Relaxed structures: LiAgF3

In LiAgF3, every F atom was replaced by H or Cl. Each began in the structure of LiAgF3, and the atoms and the lattice relaxed within its symmetry.

LiAgF3 (R3c), unstable to distortion according to a learned potential, relaxed in PBE (VASP):
{"group": "R3c", "cell": {"a": 5.448, "c": 15.414}, "sites": [["Ag", "6a", 0, 0, 0.4882], ["F", "18b", 0.0144, 0.3421, 0.7433], ["Li", "6a", 0, 0, 0.2124]]}
